Relaxed structures: Al2SbBi

The Sb and Bi atoms of Al2SbBi were arranged in different patterns on the sites that they share. All patterns used one cell of 12 atoms with 6 of these sites, and the atoms and the lattice relaxed.

Al2SbBi (Pm), relaxed in PBEsol (VASP):
{"group": "Pm", "cell": {"a": 4.421, "b": 4.428, "c": 6.253, "beta": 90.01}, "sites": [["Al", "1a", 0.9981, 0, 0.985], ["Al", "1b", 0.4981, 0.5, 0.4976], ["Bi", "1a", 0.4981, 0, 0.2416], ["Sb", "1b", 0.9982, 0.5, 0.7416]]}

Al2SbBi (Pm), Pm order with 56% unlike pairs, relaxed in PBEsol (VASP):
{"group": "Pm", "cell": {"a": 7.657, "b": 4.429, "c": 10.828, "beta": 90.06}, "sites": [["Al", "1a", 0.0088, 0, 0.0003], ["Al", "1a", 0.3329, 0, 0.6703], ["Al", "1a", 0.6778, 0, 0.3422], ["Al", "1b", 0.1663, 0.5, 0.3316], ["Al", "1b", 0.5007, 0.5, 0.0068], ["Al", "1b", 0.8442, 0.5, 0.6701], ["Bi", "1a", 0.3366, 0, 0.4176], ["Bi", "1a", 0.6741, 0, 0.0895], ["Bi", "1b", 0.5057, 0.5, 0.7537], ["Sb", "1a", 0.0044, 0, 0.7531], ["Sb", "1b", 0.1686, 0.5, 0.084], ["Sb", "1b", 0.8408, 0.5, 0.4225]]}
